Relaxed structures: TiTe2

In TiTe2, every Te atom was replaced by S, Se or Br. Each began in the structure of TiTe2, and the atoms and the lattice relaxed within its symmetry.

TiTe2 (P-3m1), relaxed in PBE+D3(BJ) (GPAW):
{"group": "P-3m1", "cell": {"a": 3.688, "c": 6.354}, "sites": [["Te", "2d", "1/3", "2/3", 0.2725], ["Ti", "1a", 0, 0, 0]]}

TiS2 (P-3m1), relaxed in PBE+D3(BJ) (GPAW):
{"group": "P-3m1", "cell": {"a": 3.36, "c": 5.501}, "sites": [["S", "2d", "1/3", "2/3", 0.26], ["Ti", "1a", 0, 0, 0]]}

TiSe2 (P-3m1), relaxed in PBE+D3(BJ) (GPAW):
{"group": "P-3m1", "cell": {"a": 3.482, "c": 5.846}, "sites": [["Se", "2d", "1/3", "2/3", 0.2659], ["Ti", "1a", 0, 0, 0]]}

TiSe2 (P-3m1), relaxed in LDA (VASP):
{"group": "P-3m1", "cell": {"a": 3.442, "c": 5.802}, "sites": [["Se", "2d", "1/3", "2/3", 0.2658], ["Ti", "1a", 0, 0, 0]]}

TiBr2 (P-3m1), spin-polarized, unstable to distortion according to a learned potential, relaxed in PBE+D3(BJ) (GPAW):
{"group": "P-3m1", "cell": {"a": 3.45, "c": 6.567}, "sites": [["Br", "2d", "1/3", "2/3", 0.2577], ["Ti", "1a", 0, 0, 0]]}

TiBr2 (P-3m1), spin-polarized, unstable to distortion according to a learned potential, relaxed in LDA (VASP):
{"group": "P-3m1", "cell": {"a": 3.387, "c": 6.524}, "sites": [["Br", "2d", "1/3", "2/3", 0.2558], ["Ti", "1a", 0, 0, 0]]}

TiBr2 (P-3m1), held on the lattice of TiTe2, relaxed in PBE+D3(BJ) (GPAW):
{"group": "P-3m1", "cell": {"a": 3.689, "c": 6.352}, "sites": [["Br", "2d", "1/3", "2/3", 0.2484], ["Ti", "1a", 0, 0, 0]]}

TiBr2 (P-3m1), held on the lattice of TiTe2, relaxed in LDA (VASP):
{"group": "P-3m1", "cell": {"a": 3.671, "c": 6.334}, "sites": [["Br", "2d", "1/3", "2/3", 0.2419], ["Ti", "1a", 0, 0, 0]]}

TiBr2 (P-3m1), held on the lattice of TiTe2, relaxed in r2SCAN+rVV10 (VASP):
{"group": "P-3m1", "cell": {"a": 3.79, "c": 6.608}, "sites": [["Br", "2d", "1/3", "2/3", 0.2322], ["Ti", "1a", 0, 0, 0]]}
